In2Ga4NSb5 (P3m1)

In2Ga4NSb5 was modelled from In2Ga4NAs5 (P3m1; itself made from GaAs by substitution) by replacing As by Sb.

Structure relaxed by PBEsol in the program VASP. Relaxed separately: the machine-learned potential MACE-MPA-0.

Computing times, on virtual CPUs of a shared server
Method | k-points | One run
PBEsol (VASP) | 9×9×2 | 2.6 min on 8 CPUs
revTPSS (VASP) | 9×9×2 | 9.6 min on 16 CPUs
MACE-MPA-0 | n/a | under 1 s on 1 CPU
One run is the wall time to compute the 12-atom cell from scratch, at fixed geometry with those k-points, plus any analysis of its bands, orbitals and charges, which differs between methods.

A machine-learned potential finds that this structure, once disturbed, distorts and gains at least 140 meV per atom. The density of states is a broadened average over interpolated bands, and can be 20% or more from the value at the Fermi level itself.

The crystal is trigonal (P3m1). Its primitive cell in extended XYZ format, in Å:
12
Lattice="4.2429 0 0 -2.1215 3.6745 0 0 0 21.2353" pbc="T T T"
N 0 2.45 9.649
Ga 0 2.45 7.731
Ga 2.121 1.225 9.995
Ga 0 2.45 0.03
Ga 2.121 1.225 17.682
Sb 0 2.45 2.662
Sb 2.121 1.225 6.681
Sb 2.121 1.225 12.705
Sb 0 2.45 16.751
Sb 2.121 1.225 20.335
In 2.121 1.225 3.902
In 0 2.45 13.938

Formation energy (eV/atom): PBEsol gives 0.120, MACE-MPA-0 gives 0.062
Volume per atom (Å³): PBEsol gives 27.59, MACE-MPA-0 gives 29.21
Density of states within 0.4 eV of E_F (states/eV per atom): PBEsol gives 0.21

It has no band gap in PBEsol.

At 0 K, MACE-MPA-0 finds it unstable, with imaginary vibration at the zone centre (down to 61i cm⁻¹). In PBEsol it is unstable against its elements.